Relaxed structures: Sc2InAlO6

One point defect at a time was put into Sc2InAlO6: O vacancy (site 1 of 2); Al vacancy; In vacancy. The perfect cell has 40 atoms. Its lattice was held, and the atoms relaxed.

Sc2InAlO6 (R3), relaxed in r2SCAN:
{"group": "R3", "cell": {"a": 5.237, "c": 13.998}, "sites": [["Al", "3a", 0, 0, 0.8491], ["In", "3a", 0, 0, 0.3587], ["O", "9b", 0.0031, 0.2849, 0.7551], ["O", "9b", 0.0304, 0.6958, 0.9138], ["Sc", "3a", 0, 0, 0.146], ["Sc", "3a", 0, 0, 0.6395]]}

Sc2InAlO6 (R3), relaxed in r2SCAN+D3(BJ)-ATM:
{"group": "R3", "cell": {"a": 5.227, "c": 13.975}, "sites": [["Al", "3a", 0, 0, 0.1509], ["In", "3a", 0, 0, 0.6414], ["O", "9b", 0.0012, 0.6374, 0.4194], ["O", "9b", 0.0516, 0.3818, 0.9116], ["Sc", "3a", 0, 0, 0.3606], ["Sc", "3a", 0, 0, 0.854]]}

A neutral O vacancy (site 1 of 2) in Sc2InAlO6 (R3), 40-atom cell, relaxed in r2SCAN:
39
Lattice="0 6.0471 4.666 5.2369 -3.0235 4.666 5.2369 3.0235 -4.666" pbc="T T T"
Sc 5.243 2.985 -2.664
O 5.95 1.528 -1.209
O 3.579 3.143 -1.212
O 6.197 4.361 -1.24
Sc 2.618 1.479 -0.394
Sc 7.836 1.543 -0.366
Sc 5.267 6.061 -0.401
In 5.211 3.025 0.337
O 1.899 0.095 1.169
O 9.344 1.506 1.248
O 4.533 7.346 1.172
O 7.107 0.251 1.262
O 4.09 1.519 1.304
O 1.917 2.773 1.341
O 7.096 2.802 1.255
O 4.446 4.737 1.25
O 6.671 5.997 1.258
Sc 7.831 4.531 2.048
Sc 5.258 0.032 2.1
Sc 2.584 4.595 2.059
Al 2.54 1.308 2.429
Al 5.24 6.054 2.53
Al 7.876 1.513 2.571
O 3.569 6.05 3.345
O 0.836 4.68 3.362
O 5.939 -1.478 3.539
O 3.559 0.177 3.492
O 6.212 1.38 3.522
O 8.58 3.039 3.456
O 6.181 4.683 3.481
O 8.755 5.941 3.461
Sc 5.336 3.051 4.364
In 2.76 4.316 4.869
In 7.879 4.577 5.017
In 5.257 0.019 5.088
O 4.432 1.794 5.849
O 6.736 3.056 5.906
O 4.58 4.36 6.005
Al 5.188 3.077 7.26

A neutral O vacancy (site 1 of 2) in Sc2InAlO6 (R3), 40-atom cell, relaxed in PBEsol:
39
Lattice="0 6.038 4.6572 5.2291 -3.019 4.6572 5.2291 3.019 -4.6572" pbc="T T T"
Sc 5.24 2.981 -2.654
O 5.948 1.529 -1.209
O 3.576 3.127 -1.211
O 6.181 4.359 -1.238
Sc 2.612 1.477 -0.39
Sc 7.823 1.543 -0.366
Sc 5.261 6.051 -0.402
In 5.203 3.022 0.345
O 1.891 0.099 1.164
O 9.329 1.492 1.244
O 4.428 4.734 1.246
O 6.658 5.973 1.249
O 4.54 7.338 1.165
O 7.089 0.257 1.256
O 4.086 1.507 1.3
O 1.926 2.776 1.337
O 7.095 2.8 1.251
Sc 7.818 4.523 2.049
Sc 5.251 0.032 2.103
Sc 2.576 4.591 2.057
Al 2.541 1.313 2.434
Al 5.229 6.043 2.525
Al 7.866 1.51 2.569
O 0.83 4.66 3.345
O 3.551 6.045 3.331
O 8.575 3.04 3.449
O 5.936 -1.472 3.533
O 3.558 0.168 3.489
O 6.199 1.381 3.517
O 6.169 4.667 3.472
O 8.731 5.937 3.451
Sc 5.337 3.045 4.355
In 2.758 4.306 4.863
In 7.871 4.573 5.018
In 5.248 0.021 5.092
O 4.412 1.804 5.828
O 6.724 3.044 5.891
O 4.585 4.36 5.986
Al 5.178 3.074 7.246

A neutral O vacancy (site 1 of 2) in Sc2InAlO6 (R3), 40-atom cell, relaxed in r2SCAN+D3(BJ)-ATM:
39
Lattice="0 6.0354 4.6584 5.2268 -3.0177 4.6584 5.2268 3.0177 -4.6584" pbc="T T T"
Sc 5.236 2.98 -2.661
O 5.938 1.524 -1.205
O 3.573 3.137 -1.209
O 6.187 4.353 -1.236
Sc 2.611 1.477 -0.392
Sc 7.822 1.539 -0.367
Sc 5.256 6.049 -0.4
In 5.203 3.02 0.335
O 1.899 0.094 1.169
O 9.326 1.503 1.247
O 4.439 4.729 1.248
O 4.523 7.331 1.172
O 7.093 0.25 1.259
O 4.084 1.52 1.306
O 1.911 2.767 1.338
O 7.083 2.796 1.254
O 6.659 5.988 1.256
Sc 7.816 4.523 2.044
Sc 5.247 0.031 2.094
Sc 2.58 4.585 2.053
Al 2.538 1.311 2.43
Al 5.229 6.043 2.526
Al 7.86 1.51 2.567
O 3.562 6.035 3.343
O 0.838 4.672 3.361
O 5.927 -1.477 3.532
O 3.554 0.179 3.49
O 6.201 1.377 3.517
O 8.563 3.032 3.452
O 6.168 4.675 3.476
O 8.74 5.928 3.455
Sc 5.32 3.044 4.35
In 2.753 4.307 4.856
In 7.862 4.566 5.009
In 5.245 0.02 5.078
O 4.424 1.791 5.841
O 6.719 3.049 5.896
O 4.567 4.352 5.991
Al 5.18 3.07 7.244

A neutral Al vacancy in Sc2InAlO6 (R3), 40-atom cell, spin-polarized, relaxed in r2SCAN:
{"group": "R3", "cell": {"a": 10.474, "c": 13.998}, "sites": [["Al", "9b", 0.0014, 0.498, 0.8488], ["In", "3a", 0, 0, 0.3595], ["In", "9b", 0.1655, 0.3337, 0.6974], ["O", "9b", 0.0013, 0.1855, 0.5806], ["O", "9b", 0.013, 0.6702, 0.2431], ["O", "9b", 0.016, 0.1642, 0.2469], ["O", "9b", 0.0276, 0.3375, 0.0902], ["O", "9b", 0.0291, 0.8401, 0.0841], ["O", "9b", 0.1505, 0.4623, 0.5844], ["O", "9b", 0.1573, 0.1485, 0.7446], ["O", "9b", 0.1695, 0.6937, 0.0901], ["Sc", "3a", 0, 0, 0.1458], ["Sc", "3a", 0, 0, 0.6569], ["Sc", "9b", 0.1631, 0.828, 0.4779], ["Sc", "9b", 0.167, 0.8247, 0.9747]]}

A neutral Al vacancy in Sc2InAlO6 (R3), 40-atom cell, spin-polarized, relaxed in PBEsol:
{"group": "R3", "cell": {"a": 10.458, "c": 13.972}, "sites": [["Al", "9b", 0.0009, 0.5003, 0.8491], ["In", "3a", 0, 0, 0.3623], ["In", "9b", 0.166, 0.3357, 0.6951], ["O", "9b", 0.0108, 0.6667, 0.2443], ["O", "9b", 0.0164, 0.1648, 0.2481], ["O", "9b", 0.0281, 0.3381, 0.0903], ["O", "9b", 0.0285, 0.8388, 0.0871], ["O", "9b", 0.1547, 0.4691, 0.5852], ["O", "9b", 0.1549, 0.4864, 0.2451], ["O", "9b", 0.1561, 0.1472, 0.7416], ["O", "9b", 0.165, 0.6906, 0.0901], ["Sc", "3a", 0, 0, 0.1479], ["Sc", "3a", 0, 0, 0.6478], ["Sc", "9b", 0.1683, 0.8287, 0.4805], ["Sc", "9b", 0.1684, 0.8286, 0.9744]]}

A neutral Al vacancy in Sc2InAlO6 (R3), 40-atom cell, spin-polarized, relaxed in r2SCAN+D3(BJ)-ATM:
{"group": "R3", "cell": {"a": 10.454, "c": 13.975}, "sites": [["Al", "9b", 0.0013, 0.4981, 0.8488], ["In", "3a", 0, 0, 0.3596], ["In", "9b", 0.1656, 0.3337, 0.6971], ["O", "9b", 0.0013, 0.1855, 0.5806], ["O", "9b", 0.0132, 0.67, 0.2434], ["O", "9b", 0.0162, 0.1643, 0.247], ["O", "9b", 0.0276, 0.3374, 0.0901], ["O", "9b", 0.029, 0.8399, 0.0843], ["O", "9b", 0.1517, 0.4638, 0.5842], ["O", "9b", 0.1568, 0.1482, 0.7448], ["O", "9b", 0.1693, 0.6936, 0.0902], ["Sc", "3a", 0, 0, 0.1458], ["Sc", "3a", 0, 0, 0.6562], ["Sc", "9b", 0.1635, 0.8281, 0.4779], ["Sc", "9b", 0.1669, 0.8248, 0.9746]]}

A neutral In vacancy in Sc2InAlO6 (R3), 40-atom cell, spin-polarized, relaxed in r2SCAN:
{"group": "R3", "cell": {"a": 10.474, "c": 13.998}, "sites": [["Al", "3a", 0, 0, 0.8497], ["Al", "9b", 0.1662, 0.3347, 0.1856], ["In", "9b", 0.1657, 0.8303, 0.691], ["O", "9b", 0, 0.8588, 0.7546], ["O", "9b", 0.001, 0.6817, 0.5831], ["O", "9b", 0.0026, 0.1796, 0.5765], ["O", "9b", 0.0166, 0.1746, 0.2426], ["O", "9b", 0.0228, 0.3367, 0.0846], ["O", "9b", 0.0287, 0.8319, 0.0894], ["O", "9b", 0.1484, 0.6976, 0.0897], ["O", "9b", 0.1674, 0.0149, 0.9134], ["Sc", "3a", 0, 0, 0.1692], ["Sc", "3a", 0, 0, 0.6393], ["Sc", "9b", 0.1663, 0.3382, 0.4795], ["Sc", "9b", 0.1667, 0.3422, 0.9708]]}

A neutral In vacancy in Sc2InAlO6 (R3), 40-atom cell, spin-polarized, relaxed in PBEsol:
{"group": "R3", "cell": {"a": 10.458, "c": 13.972}, "sites": [["Al", "3a", 0, 0, 0.8502], ["Al", "9b", 0.1671, 0.3355, 0.185], ["In", "9b", 0.1663, 0.8304, 0.6914], ["O", "9b", 0.002, 0.6813, 0.5827], ["O", "9b", 0.0031, 0.1793, 0.5768], ["O", "9b", 0.0172, 0.1748, 0.2433], ["O", "9b", 0.0241, 0.3371, 0.0849], ["O", "9b", 0.0278, 0.8359, 0.089], ["O", "9b", 0.1416, 0.1408, 0.7542], ["O", "9b", 0.1459, 0.6969, 0.0893], ["O", "9b", 0.1682, 0.014, 0.9132], ["Sc", "3a", 0, 0, 0.1691], ["Sc", "3a", 0, 0, 0.6395], ["Sc", "9b", 0.1662, 0.3369, 0.4793], ["Sc", "9b", 0.1678, 0.3433, 0.9716]]}

A neutral In vacancy in Sc2InAlO6 (R3), 40-atom cell, spin-polarized, relaxed in r2SCAN+D3(BJ)-ATM:
{"group": "R3", "cell": {"a": 10.454, "c": 13.975}, "sites": [["Al", "3a", 0, 0, 0.8497], ["Al", "9b", 0.1662, 0.3347, 0.1854], ["In", "9b", 0.1658, 0.8304, 0.6909], ["O", "9b", 0, 0.8588, 0.7546], ["O", "9b", 0.0012, 0.6819, 0.5828], ["O", "9b", 0.0025, 0.1796, 0.5767], ["O", "9b", 0.017, 0.1745, 0.243], ["O", "9b", 0.0229, 0.3364, 0.0848], ["O", "9b", 0.0287, 0.8317, 0.0895], ["O", "9b", 0.1491, 0.6973, 0.0895], ["O", "9b", 0.1673, 0.0147, 0.9135], ["Sc", "3a", 0, 0, 0.169], ["Sc", "3a", 0, 0, 0.6393], ["Sc", "9b", 0.1661, 0.3382, 0.4795], ["Sc", "9b", 0.1669, 0.3425, 0.9707]]}
